Relaxed structures: MgCdCo4O6

Biaxial strain was applied to MgCdCo4O6 in the (0001) plane. Positive strain is tensile. Indices refer to the conventional cell of the ordered crystal (P3m1). The atoms and the rest of the lattice relaxed, so that the only stress is the imposed one.

MgCdCo4O6 (P3m1), +0.75% biaxial strain in the (0001) plane, spin-polarized, relaxed in PBE (VASP):
{"group": "P3m1", "cell": {"a": 3.318, "c": 16.045}, "sites": [["Cd", "1c", "2/3", "1/3", 0.1624], ["Co", "1a", 0, 0, 0.3487], ["Co", "1a", 0, 0, 0.9837], ["Co", "1c", "2/3", "1/3", 0.5053], ["Co", "1c", "2/3", "1/3", 0.8273], ["Mg", "1a", 0, 0, 0.6694], ["O", "1a", 0, 0, 0.2291], ["O", "1a", 0, 0, 0.5447], ["O", "1a", 0, 0, 0.8609], ["O", "1c", "2/3", "1/3", 0.0214], ["O", "1c", "2/3", "1/3", 0.3834], ["O", "1c", "2/3", "1/3", 0.7031]]}

MgCdCo4O6 (P3m1), +1.5% biaxial strain in the (0001) plane, spin-polarized, relaxed in PBE (VASP):
{"group": "P3m1", "cell": {"a": 3.342, "c": 15.929}, "sites": [["Cd", "1c", "2/3", "1/3", 0.1628], ["Co", "1a", 0, 0, 0.3491], ["Co", "1a", 0, 0, 0.984], ["Co", "1c", "2/3", "1/3", 0.5058], ["Co", "1c", "2/3", "1/3", 0.8279], ["Mg", "1a", 0, 0, 0.6699], ["O", "1a", 0, 0, 0.2285], ["O", "1a", 0, 0, 0.5443], ["O", "1a", 0, 0, 0.8603], ["O", "1c", "2/3", "1/3", 0.0207], ["O", "1c", "2/3", "1/3", 0.3831], ["O", "1c", "2/3", "1/3", 0.7029]]}

MgCdCo4O6 (P3m1), +2.25% biaxial strain in the (0001) plane, spin-polarized, relaxed in PBE (VASP):
{"group": "P3m1", "cell": {"a": 3.367, "c": 15.804}, "sites": [["Cd", "1c", "2/3", "1/3", 0.1634], ["Co", "1a", 0, 0, 0.3497], ["Co", "1a", 0, 0, 0.9842], ["Co", "1c", "2/3", "1/3", 0.5064], ["Co", "1c", "2/3", "1/3", 0.8285], ["Mg", "1a", 0, 0, 0.6705], ["O", "1a", 0, 0, 0.2278], ["O", "1a", 0, 0, 0.5439], ["O", "1a", 0, 0, 0.8596], ["O", "1c", "2/3", "1/3", 0.0201], ["O", "1c", "2/3", "1/3", 0.3828], ["O", "1c", "2/3", "1/3", 0.7026]]}

MgCdCo4O6 (P3m1), +2.25% biaxial strain in the (0001) plane, other dimensions held, spin-polarized, relaxed in PBE (VASP):
{"group": "P3m1", "cell": {"a": 3.367, "c": 16.16}, "sites": [["Cd", "1c", "2/3", "1/3", 0.1633], ["Co", "1a", 0, 0, 0.3483], ["Co", "1a", 0, 0, 0.984], ["Co", "1c", "2/3", "1/3", 0.5051], ["Co", "1c", "2/3", "1/3", 0.8276], ["Mg", "1a", 0, 0, 0.6694], ["O", "1a", 0, 0, 0.2283], ["O", "1a", 0, 0, 0.5443], ["O", "1a", 0, 0, 0.8611], ["O", "1c", "2/3", "1/3", 0.0214], ["O", "1c", "2/3", "1/3", 0.3832], ["O", "1c", "2/3", "1/3", 0.7034]]}
